Relaxed structures: InTlSe2

Biaxial strain was applied to InTlSe2 in the (001) plane. Positive strain is tensile. Indices refer to the conventional cell of the ordered crystal (I4/mcm). The atoms and the rest of the lattice relaxed, so that the only stress is the imposed one.

InTlSe2 (I4/mcm), -0.75% biaxial strain in the (001) plane, relaxed in LDA (VASP):
{"group": "I4/mcm", "cell": {"a": 7.502, "c": 6.959}, "sites": [["In", "4a", 0, 0, 0.25], ["Se", "8h", 0.1993, 0.3007, 0], ["Tl", "4b", 0, 0.5, 0.25]]}

InTlSe2 (I4/mcm), +0.75% biaxial strain in the (001) plane, relaxed in LDA (VASP):
{"group": "I4/mcm", "cell": {"a": 7.615, "c": 6.892}, "sites": [["In", "4a", 0, 0, 0.25], ["Se", "8h", 0.1958, 0.3042, 0], ["Tl", "4b", 0, 0.5, 0.25]]}

InTlSe2 (I4/mcm), +1.5% biaxial strain in the (001) plane, relaxed in LDA (VASP):
{"group": "I4/mcm", "cell": {"a": 7.672, "c": 6.861}, "sites": [["In", "4a", 0, 0, 0.25], ["Se", "8h", 0.1942, 0.3058, 0], ["Tl", "4b", 0, 0.5, 0.25]]}

InTlSe2 (I4/mcm), +1.5% biaxial strain in the (001) plane, other dimensions held, relaxed in LDA (VASP):
{"group": "I4/mcm", "cell": {"a": 7.672, "c": 6.925}, "sites": [["In", "4a", 0, 0, 0.25], ["Se", "8h", 0.1934, 0.3066, 0], ["Tl", "4b", 0, 0.5, 0.25]]}
